Crystal record: ZrTiCoPd (P4mm)

The starting structure is a calculated one from the Alexandria database (agm005192995).

How was it computed?
Our DFT code relaxed the cell in r2SCAN, with our DFT code's soft PAW datasets, plane waves to 500 eV, Gaussian smearing of 0.1 eV. That geometry also served for the hybrid HSE06 (our DFT code). A copy was also relaxed with PBEsol (our DFT code) and the machine-learned potential PET-OMat-S.

Computing times, on virtual CPUs of a shared AMD EPYC server
Method | k-points | One run
r2SCAN (our DFT code) | 12×12×5 | 39 s on 1 CPU
r2SCAN (VASP) | 12×12×5 | not given
PBEsol (our DFT code) | 12×12×5 | 29 s on 1 CPU
r2SCAN (our DFT code, second run) | 12×12×5 | 27 s on 1 CPU
MS-PBEl (VASP) | 12×12×5 | not given
HSE06 (our DFT code) | 11×11×5 | 1.8 min on 4 CPUs
HISS (our DFT code) | 11×11×5 | 82 s on 4 CPUs
PET-OMat-S | n/a | under 1 s on 1 CPU
One run is the wall time to compute the 4-atom cell from scratch, at fixed geometry with those k-points, plus any analysis of its bands, orbitals and charges, which differs between methods.

The properties listed below are for a state with no moment on Co. The Fermi velocity is from interpolated bands, which at times puts it 10 to 20% too low. HSE06 tends to make a metal's bands too wide and its moments too large, so a GGA is often nearer to measurement. The density of states is a broadened average over interpolated bands, and can be 20% or more from the value at the Fermi level itself.

Where are the atoms?
The crystal is tetragonal (P4mm). Its primitive cell in fractional coordinates:
a, b, c = 2.975, 2.975, 7.016 Å; α, β, γ = 90°, 90°, 90°
Ti 0 0 0.4585
Co 0.5 0.5 0.2737
Zr 0 0 0.0003
Pd 0.5 0.5 0.6953

What does the calculation predict?
Property | r2SCAN | HSE06 | PBEsol | PET-OMat-S
Formation energy (eV/atom) | −0.425 | n/a | −0.499 | −0.482
Volume per atom (Å³) | 15.52 | n/a | 15.17 | 15.81
Bulk modulus (GPa) | n/a | n/a | 169 | 146
Density of states at E_F (states/eV per atom) | 0.84 | 0.69 | 0.85 | n/a
Shear modulus (GPa) | n/a | n/a | 43 | 30
Debye temperature from elasticity (K) | n/a | n/a | 309 | 260
Highest phonon at Γ (cm⁻¹) | n/a | n/a | 264 | 251
Mean Fermi velocity (10⁵ m/s) | 2.9 | 2.9 | 2.9 | n/a

It has no band gap in r2SCAN, and the states at the Fermi level are mainly Zr d and Co d. It has none in HSE06 or HISS either.

What is known of its stability?
At 0 K, PBEsol finds no imaginary vibration at the zone centre.